Relaxed structures: HfMoP

Films of HfMoP with (10-10) faces were cut to different thicknesses. Each has the bulk's composition, and bare surfaces. Indices refer to the conventional cell of the ordered crystal (P-62m). The in-plane lattice was held at the bulk's, and all atoms relaxed.

HfMoP (P-62m), relaxed in PBE (VASP):
{"group": "P-62m", "cell": {"a": 6.923, "c": 3.413}, "sites": [["Hf", "3g", 0, 0.5965, 0.5], ["Mo", "3f", 0, 0.2528, 0], ["P", "1b", 0, 0, 0.5], ["P", "2c", "1/3", "2/3", 0]]}

The (10-10) surface of HfMoP (P-62m), 6.0 Å film, relaxed in PBE (VASP):
9
Lattice="3.4127 0 0 0 6.9229 0 0 0 17.8384" pbc="T T F"
Hf 1.706 4.882 6.687
P 0 0.02 6.947
Mo 0 2.583 7.406
Hf 1.706 0.666 8.919
P 1.706 3.389 8.919
Mo 0 5.206 8.919
Mo 0 2.583 10.432
P 0 0.02 10.892
Hf 1.706 4.882 11.152

The (10-10) surface of HfMoP (P-62m), 12.0 Å film, relaxed in PBE (VASP):
18
Lattice="3.4127 0 0 0 6.9229 0 0 0 23.8338" pbc="T T F"
Hf 1.706 4.929 6.686
P 0 0.041 6.974
Mo 0 2.593 7.369
P 1.706 3.406 8.881
Mo 0 5.203 8.937
Hf 1.706 0.66 8.973
Mo 0 2.581 10.424
P 0 6.908 10.935
Hf 1.706 4.831 11.321
Hf 1.706 1.37 12.513
P 0 3.446 12.899
Mo 0 6.042 13.41
Mo 0 1.741 14.897
Hf 1.706 4.122 14.861
P 1.706 6.867 14.952
Mo 0 6.055 16.465
P 0 3.503 16.86
Hf 1.706 1.468 17.148

The (10-10) surface of HfMoP (P-62m), 18.0 Å film, relaxed in PBE (VASP):
27
Lattice="3.4127 0 0 0 6.9229 0 0 0 29.8292" pbc="T T F"
Hf 1.706 4.935 6.683
P 0 0.049 6.973
Mo 0 2.605 7.366
P 1.706 3.416 8.879
Mo 0 5.212 8.939
Hf 1.706 0.668 8.97
Mo 0 2.591 10.422
P 0 6.919 10.934
Hf 1.706 4.833 11.328
Hf 1.706 1.389 12.502
P 0 3.443 12.914
Mo 0 6.029 13.397
Mo 0 1.731 14.915
Hf 1.706 4.11 14.915
P 1.706 6.902 14.915
Mo 0 6.029 16.432
P 0 3.443 16.915
Hf 1.706 1.389 17.327
Hf 1.706 4.833 18.501
P 0 6.919 18.896
Mo 0 2.591 19.407
Hf 1.706 0.668 20.859
P 1.706 3.416 20.95
Mo 0 5.212 20.89
Mo 0 2.605 22.463
P 0 0.049 22.856
Hf 1.706 4.935 23.146
